Crystal record: CoRu (Cmme)

CoRu was derived from CoFe (Cmme; itself made from Fe by substitution) by replacing Fe by Ru.

Method
Structure relaxed by PBE in the program VASP. Also run on that structure: LAK (VASP). Relaxed separately: the machine-learned potential PET-OMat-S.

Computing times, on virtual CPUs of a shared server
Method | k-points | One run
PBE (VASP) | 15×15×5 | 3.9 min on 4 CPUs
LAK (VASP) | 15×15×5 | 30 min on 4 CPUs
PET-OMat-S | n/a | under 1 s on 1 CPU
One run is the wall time to compute the 4-atom cell from scratch, at fixed geometry with those k-points, plus any analysis of its bands, orbitals and charges, which differs between methods.

A machine-learned potential finds that this structure, once disturbed, distorts and gains at least 270 meV per atom. The density of states is a broadened average over interpolated bands, and can be 20% or more from the value at the Fermi level itself. The Fermi velocity is from interpolated bands, which at times puts it 10 to 20% too low. Bulk CoRu was computed with parallel spins. At its relaxed geometry under PBE, one antiparallel start ends about 120 meV per magnetic atom higher, and no other order was tried.

Structure
The crystal is orthorhombic, Cmme (No. 67), with a = 2.721 Å, b = 4.423 Å, c = 8.599 Å. Its sites are Ru 4g (0, 1/4, 0.632); Co 4g (0, 1/4, 0.116).

Properties
Property | PBE | PET-OMat-S | LAK
Formation energy (eV/atom) | 0.381 | 0.387 | n/a
Spin moment per atom (μB) | 1.15 | n/a | 1.65
Volume per atom (Å³) | 12.94 | 12.90 | n/a
Density of states at E_F (states/eV per atom) | 1.54 | n/a | 1.00
Mean Fermi velocity (10⁵ m/s) | 3.1 | n/a | 4.3

It has no band gap in PBE, and the states at the Fermi level are mainly Co d and Ru d.

Experiment
A sample of this composition has been made, with a cell that fits P63/mmc (Koester and Horn, 1952).

Stability
At 0 K, PET-OMat-S finds it unstable, with imaginary vibration at the zone centre (down to 184i cm⁻¹). In PBE it is unstable against its elements.